Relaxed structures: InAlP2

A uniaxial stress strained InAlP2 along [001]. Positive strain is tensile. The atoms and the rest of the lattice relaxed, so that the only stress is the imposed one.

InAlP2 (P-4m2), +2% uniaxial strain along [001], other dimensions held, relaxed in PBEsol (GPAW):
{"group": "P-4m2", "cell": {"a": 4.008, "c": 5.775}, "sites": [["Al", "1a", 0, 0, 0], ["In", "1c", 0.5, 0.5, 0.5], ["P", "2g", 0, 0.5, 0.2293]]}
